Relaxed structures: ZnGeO3

In ZnGeO3, every Ge atom was replaced by Si or Sn. Each began in the structure of ZnGeO3, and the atoms and the lattice relaxed within its symmetry.

ZnSnO3 (R-3), held on the lattice of ZnGeO3, relaxed in PBE (VASP):
{"group": "R-3", "cell": {"a": 5.045, "c": 14.082}, "sites": [["O", "18f", 0.0013, 0.6998, 0.7502], ["Sn", "6c", 0, 0, 0.1476], ["Zn", "6c", 0, 0, 0.3583]]}
